Relaxed structures: Ge2HfSnO6

In Ge2HfSnO6 at 6 GPa, every Sn atom was replaced by Ti, Zr or Nb. Each began in the structure of Ge2HfSnO6, and the atoms and the lattice relaxed at 6 GPa within its symmetry.

Ge2HfSnO6 (I4mm), at 6 GPa, relaxed in PBE (CP2K):
{"group": "I4mm", "cell": {"a": 5.643, "c": 8.276}, "sites": [["Ge", "4b", 0, 0.5, 0.4665], ["Hf", "2a", 0, 0, 0.2706], ["O", "2a", 0, 0, 0.0405], ["O", "2a", 0, 0, 0.5368], ["O", "8c", 0.2498, 0.2498, 0.3228], ["Sn", "2a", 0, 0, 0.7718]]}

Ge2HfTiO6 (I4mm), at 6 GPa, relaxed in r2SCAN (VASP):
{"group": "I4mm", "cell": {"a": 5.448, "c": 8.27}, "sites": [["Ge", "4b", 0, 0.5, 0.462], ["Hf", "2a", 0, 0, 0.2611], ["O", "2a", 0, 0, 0.0356], ["O", "2a", 0, 0, 0.5568], ["O", "8c", 0.2456, 0.2456, 0.8245], ["Ti", "2a", 0, 0, 0.7687]]}

Ge2HfTiO6 (I4mm), at 6 GPa, relaxed in PBE (CP2K):
{"group": "I4mm", "cell": {"a": 5.455, "c": 8.416}, "sites": [["Ge", "4b", 0, 0.5, 0.4646], ["Hf", "2a", 0, 0, 0.2583], ["O", "2a", 0, 0, 0.0377], ["O", "2a", 0, 0, 0.5589], ["O", "8c", 0.2463, 0.2463, 0.8233], ["Ti", "2a", 0, 0, 0.7665]]}

Ge2HfZrO6 (I4mm), at 6 GPa, relaxed in r2SCAN (VASP):
{"group": "I4mm", "cell": {"a": 5.594, "c": 8.436}, "sites": [["Ge", "4b", 0, 0.5, 0.4604], ["Hf", "2a", 0, 0, 0.2671], ["O", "2a", 0, 0, 0.0419], ["O", "2a", 0, 0, 0.539], ["O", "8c", 0.2487, 0.2487, 0.3276], ["Zr", "2a", 0, 0, 0.7648]]}

Ge2HfZrO6 (I4mm), at 6 GPa, relaxed in PBE (CP2K):
{"group": "I4mm", "cell": {"a": 5.624, "c": 8.471}, "sites": [["Ge", "4b", 0, 0.5, 0.4637], ["Hf", "2a", 0, 0, 0.2668], ["O", "2a", 0, 0, 0.0431], ["O", "2a", 0, 0, 0.5397], ["O", "8c", 0.2483, 0.2483, 0.3254], ["Zr", "2a", 0, 0, 0.765]]}

Ge2HfNbO6 (I4mm), at 6 GPa, relaxed in r2SCAN (VASP):
{"group": "I4mm", "cell": {"a": 5.609, "c": 8.155}, "sites": [["Ge", "4b", 0, 0.5, 0.4599], ["Hf", "2a", 0, 0, 0.2686], ["Nb", "2a", 0, 0, 0.7719], ["O", "2a", 0, 0, 0.0371], ["O", "2a", 0, 0, 0.5487], ["O", "8c", 0.2479, 0.2479, 0.8245]]}

Ge2HfNbO6 (I4mm), at 6 GPa, relaxed in PBE (CP2K):
{"group": "I4mm", "cell": {"a": 5.632, "c": 8.215}, "sites": [["Ge", "4b", 0, 0.5, 0.4641], ["Hf", "2a", 0, 0, 0.2672], ["Nb", "2a", 0, 0, 0.771], ["O", "2a", 0, 0, 0.0379], ["O", "2a", 0, 0, 0.5484], ["O", "8c", 0.2485, 0.2485, 0.8228]]}
